Trigonal Ti3CoPt2Ge3 from first principles

This crystal was built from TiIrGe (P-6m2) by replacing Ir by Pt, then replacing 33.3% of the Pt by Co in an ordered pattern.

How was it computed?
Structure relaxed by r2SCAN in our DFT code. Relaxed separately: the hybrid HSE06 (our DFT code), PBEsol (our DFT code) and the machine-learned potential PET-OMat-S.

Computing times, on virtual CPUs of a shared Intel Xeon server
Method | k-points | One run
r2SCAN (our DFT code) | 6×6×6 | 2.8 min on 1 CPU
PBEsol (our DFT code) | 6×6×6 | 1.8 min on 1 CPU
SCAN+rVV10 (VASP) | 6×6×6 | not given
r2SCAN+rVV10 (our DFT code) | 6×6×6 | 2.4 min on 1 CPU
HSEsol (our DFT code) | 6×6×6 | 3 min on 6 CPUs
HSE06 (our DFT code) | 6×6×6 | 2.3 min on 8 CPUs
PET-OMat-S | n/a | 1 s on 1 CPU
PBEsol+DMFT (w2dynamics) | 8×8×8 | not given
One run is the wall time to compute the 9-atom cell from scratch, at fixed geometry with those k-points, plus any analysis of its bands, orbitals and charges, which differs between methods. DMFT's k-points and times are for primitive cells, which can have fewer atoms, and one run covers its bands and all the iterations of its loop.

The properties listed below are for a state with no moment on Co. HSE06 tends to make a metal's bands too wide and its moments too large, so a GGA is often nearer to measurement. The density of states is a broadened average over interpolated bands, and can be 20% or more from the value at the Fermi level itself.

Where are the atoms?
The crystal is trigonal, R32 (No. 155, hexagonal axes), with a = 7.320 Å, c = 8.542 Å. Its sites are Ti 9e (0, 2/3, 1/2); Ge 9d (0, 0.3193, 0); Co 3a (0, 0, 0); Pt 6c (0, 0, 0.328).

What does the calculation predict?
Formation energy (eV/atom): r2SCAN gives −0.694, HSE06 gives −0.722, PBEsol gives −0.752, PET-OMat-S gives −0.688
Volume per atom (Å³): r2SCAN gives 14.68, HSE06 gives 14.51, PBEsol gives 14.44, PET-OMat-S gives 14.96
Bulk modulus (GPa): HSE06 gives 190, PBEsol gives 186, PET-OMat-S gives 162
Density of states within 0.4 eV of E_F (states/eV per atom): r2SCAN gives 0.59, HSE06 gives 0.39, PBEsol gives 0.65
Shear modulus (GPa): HSE06 gives 87, PBEsol gives 82, PET-OMat-S gives 69
Debye temperature from elasticity (K): HSE06 gives 396, PBEsol gives 384, PET-OMat-S gives 356

It has no band gap in r2SCAN. It has none in HSEsol or HSE06 either. Dynamical mean-field theory (PBEsol+DMFT in w2dynamics; U = 7.3 eV and J = 0.88 eV on Co d; U = 3.7 eV and J = 0.57 eV on Ti d) describes the paramagnet at 600 K. Such results depend on U and J. The paramagnet is a Fermi liquid. It has a mass enhancement of 1.3 and no large unscreened d moment.

What is known of its stability?
At 0 K, r2SCAN finds no imaginary vibration at the zone centre.